Relaxed structures: KBaHgSb

The K and Ba atoms of KBaHgSb were arranged in different patterns on the sites that they share. All patterns used one cell of 16 atoms with 8 of these sites, and the atoms and the lattice relaxed.

KBaHgSb (F-43m), relaxed in PBEsol (VASP):
{"group": "F-43m", "cell": {"a": 8.173}, "sites": [["Ba", "4b", 0, 0, 0.5], ["Hg", "4d", 0.25, 0.25, 0.75], ["K", "4a", 0, 0, 0], ["Sb", "4c", 0.25, 0.25, 0.25]]}

KBaHgSb (P42/mmc), relaxed in r2SCAN (VASP):
{"group": "P4_2/mmc", "cell": {"a": 5.865, "c": 8.394}, "sites": [["Ba", "2f", 0.5, 0.5, 0.25], ["Hg", "2d", 0, 0.5, 0.5], ["K", "2e", 0, 0, 0.25], ["Sb", "2c", 0, 0.5, 0]]}

KBaHgSb (P42/mmc), relaxed in PBEsol (VASP):
{"group": "P4_2/mmc", "cell": {"a": 5.77, "c": 8.24}, "sites": [["Ba", "2f", 0.5, 0.5, 0.25], ["Hg", "2d", 0, 0.5, 0.5], ["K", "2e", 0, 0, 0.25], ["Sb", "2c", 0, 0.5, 0]]}

KBaHgSb (P-43m), relaxed in PBEsol (VASP):
{"group": "P-43m", "cell": {"a": 8.214}, "sites": [["Ba", "1b", 0.5, 0.5, 0.5], ["Ba", "3c", 0, 0.5, 0.5], ["Hg", "4e", 0.2505, 0.2505, 0.2505], ["K", "1a", 0, 0, 0], ["K", "3d", 0, 0, 0.5], ["Sb", "4e", 0.2554, 0.2554, 0.7446]]}

KBaHgSb (P4/nmm), relaxed in r2SCAN (VASP):
{"group": "P4/nmm", "origin": 2, "cell": {"a": 5.924, "c": 8.374}, "sites": [["Ba", "2b", 0.25, 0.75, 0.5], ["Hg", "2c", 0.25, 0.25, 0.7548], ["K", "2a", 0.25, 0.75, 0], ["Sb", "2c", 0.25, 0.25, 0.264]]}

KBaHgSb (P4/nmm), relaxed in PBEsol (VASP):
{"group": "P4/nmm", "origin": 2, "cell": {"a": 5.809, "c": 8.274}, "sites": [["Ba", "2b", 0.25, 0.75, 0.5], ["Hg", "2c", 0.25, 0.25, 0.7474], ["K", "2a", 0.25, 0.75, 0], ["Sb", "2c", 0.25, 0.25, 0.2624]]}
